Magnetic moments of V9CoC6 (I4/m)

The starting structure is that of Cr9FeB6 (I4/m), with Cr replaced by V, Fe replaced by Co, and B replaced by C.

Method
VASP relaxed the atoms and the lattice in PBE, with PBE PAW potentials (C, V_pv, Co), a 520 eV cutoff, Gaussian smearing of 0.1 eV and 7×7×7 k-points along the computed cell's own vectors. The spins are collinear and spin–orbit coupling is left out, so no moment has an orbital part. An atom's moment is the part within a sphere round it, so the atoms' moments needn't add up to the cell's.

Computing times, on virtual CPUs of a shared Intel Xeon server
Method | k-points | Work | Runs | Total CPU time
PBE (VASP) | 7×7×7 | 1 cell of 16 atoms, relaxed | 4 | 6.1 h
A total includes any relaxation, mostly from another method's geometry, and further runs for band edges, spin states, other properties or references, whose cells and meshes can differ.

The PBE formation energy is against the pure elements, each relaxed by the same method, and has no fitted corrections. In a test on known compounds, such values lay typically 0.05 eV per atom from measured enthalpies, and over 0.18 in one case of ten. It doesn't show whether the crystal is stable against other compounds.

Structure
The crystal is tetragonal (I4/m). Its 16-atom cell in fractional coordinates:
a, b, c = 6.459, 6.459, 6.459 Å; α, β, γ = 131.29°, 131.29°, 71.36°
C 0.8913 0.3884 0.2797
C 0.1087 0.6116 0.7203
C 0.3884 0.1087 0.4971
C 0.6116 0.8913 0.5029
C 0.2661 0.2661 0
C 0.7339 0.7339 0
V 0.5287 0.0206 0.8444
V 0.1763 0.6843 0.1556
V 0.0206 0.1763 0.4919
V 0.6843 0.5287 0.5081
V 0.4713 0.9794 0.1556
V 0.8237 0.3157 0.8444
V 0.9794 0.8237 0.5081
V 0.3157 0.4713 0.4919
V 0.5 0.5 0
Co 0 0 0

Spin moments in μB, in the same order of atoms:
PBE: 0.00 0.00 0.00 0.00 0.00 0.00 0.00 0.00 0.00 0.00 0.00 0.00 0.00 0.00 0.00 0.00

Results
Net spin moment of the 16-atom cell: PBE gives 0.00 μB
Formation energy: PBE gives −0.323 eV/atom
Volume: PBE gives 9.31 Å³ per atom

In PBE the state given has no atom with a moment of 0.1 μB or more, and no gap or one of under 0.1 eV. Its spins started with sizes of 2.5 μB on V and 2.5 μB on Co. The crystal was first relaxed from a start with parallel spins, and two other patterns of signs were then tried at that geometry. Both ended with much the same moments as the first. An order that wasn't tried may lie lower. The relaxation kept the symmetry of the atoms and their starting spins. Any distortions of under 0.02 Å were then averaged out.